Relaxed structures: CdTiN2

Biaxial strain was applied to CdTiN2 in the (0001) plane. Positive strain is tensile. Indices refer to the conventional cell of the ordered crystal (R-3m). The atoms and the rest of the lattice relaxed, so that the only stress is the imposed one.

CdTiN2 (R-3m), -0.8% biaxial strain in the (0001) plane, relaxed in PBEsol (Quantum ESPRESSO):
{"group": "R-3m", "cell": {"a": 3.075, "c": 16.184}, "sites": [["Cd", "3a", 0, 0, 0], ["N", "6c", 0, 0, 0.2335], ["Ti", "3b", 0, 0, 0.5]]}

CdTiN2 (R-3m), +0.8% biaxial strain in the (0001) plane, relaxed in PBEsol (Quantum ESPRESSO):
{"group": "R-3m", "cell": {"a": 3.124, "c": 15.994}, "sites": [["Cd", "3a", 0, 0, 0], ["N", "6c", 0, 0, 0.2334], ["Ti", "3b", 0, 0, 0.5]]}

CdTiN2 (R-3m), +1.6% biaxial strain in the (0001) plane, relaxed in PBEsol (Quantum ESPRESSO):
{"group": "R-3m", "cell": {"a": 3.149, "c": 15.899}, "sites": [["Cd", "3a", 0, 0, 0], ["N", "6c", 0, 0, 0.2333], ["Ti", "3b", 0, 0, 0.5]]}

CdTiN2 (R-3m), +1.6% biaxial strain in the (0001) plane, other dimensions held, relaxed in PBEsol (Quantum ESPRESSO):
{"group": "R-3m", "cell": {"a": 3.149, "c": 16.089}, "sites": [["Cd", "3a", 0, 0, 0], ["N", "6c", 0, 0, 0.2331], ["Ti", "3b", 0, 0, 0.5]]}
